Crystal record: Rb2MnGeS4 (I-42m)

Rb2MnGeS4 was derived from Tl2MnSnTe4 (I-42m) by replacing Te by S, then replacing Tl by Rb, then replacing Sn by Ge.

How was it computed?
We optimised the atoms and lattice with plane-wave HSE06, keeping the symmetry. For comparison we relaxed it with r2SCAN and the machine-learned potential SevenNet-l3i5.

Computing times, on virtual CPUs of a shared Intel Xeon server
Method | k-points | One run
HSE06 | 2×2×2 | 1.7 min on 2 CPUs
r2SCAN | 5×4×4 | 2.8 min on 2 CPUs
r2SCAN+rVV10 | 5×4×4 | 2.9 min on 2 CPUs
Hartree-Fock | 3×2×2 | 3.5 min on 4 CPUs
SevenNet-l3i5 | n/a | under 1 s on 1 CPU
PBEsol+DMFT (w2dynamics) | 6×6×6 | not given
One run is the wall time to compute the 16-atom cell from scratch, at fixed geometry with those k-points, plus any analysis of its bands, orbitals and charges, which differs between methods. Semilocal runs correct the energies, forces and stresses of HSE06 and Hartree-Fock for a coarse k-mesh, and a single run's time leaves them out. DMFT's k-points and times are for primitive cells, which can have fewer atoms, and one run covers its bands and all the iterations of its loop.

The formation energy's elemental references include antiferromagnetic fcc Mn and the S8 molecule. The HSE06 k-mesh is coarse, which can put its gap about 0.1 eV off. Bulk Rb2MnGeS4 was computed with one antiparallel order, which can lower its symmetry. At its relaxed geometry under PBEsol, the parallel order ends about 15 meV per magnetic atom higher, and no other order was tried.

What does the calculation predict?
Property | Method and value
Band gap (eV) | HSE06 gives 3.29, r2SCAN gives 2.15
Formation energy (eV/atom) | HSE06 gives −1.040, r2SCAN gives −1.101, SevenNet-l3i5 gives −0.822
Volume per atom (Å³) | HSE06 gives 26.44, r2SCAN gives 25.88, SevenNet-l3i5 gives 27.02
Bulk modulus (GPa) | SevenNet-l3i5 gives 20
Harmonic-mean electron mass (m_e) | r2SCAN gives 0.775
Shear modulus (GPa) | SevenNet-l3i5 gives 9

In HSE06 the gap is direct. Hartree-Fock typically makes a semiconductor's gap 5.9 eV too wide. Hartree-Fock in a DFT program disagrees on the band gap, giving 10.01 eV. PBEsol in a DFT program disagrees on the band gap, giving 1.10 eV. Dynamical mean-field theory (PBEsol+DMFT in w2dynamics; U = 6 eV and J = 0.76 eV on Mn d; a static U of 3 eV on S p) describes the paramagnet at 600 K. Such results depend on U and J, and a gap is typically 0.6 eV off. The paramagnet is an insulator, whose states are 25% Mn d just below the gap and 3% just above. It has a gap of about 3.0 eV and unscreened d moments of up to 4.8 μB.

What is known of its stability?
At 0 K, HSE06 finds no imaginary vibration at the zone centre.

Where are the atoms?
Tetragonal, I-42m (No. 121), with a = 8.057 Å, c = 6.518 Å
Mn 2a (0, 0, 0)
Ge 2b (0, 0, 1/2)
S 8i (0.150, 0.150, 0.278)
Rb 4c (0, 1/2, 0)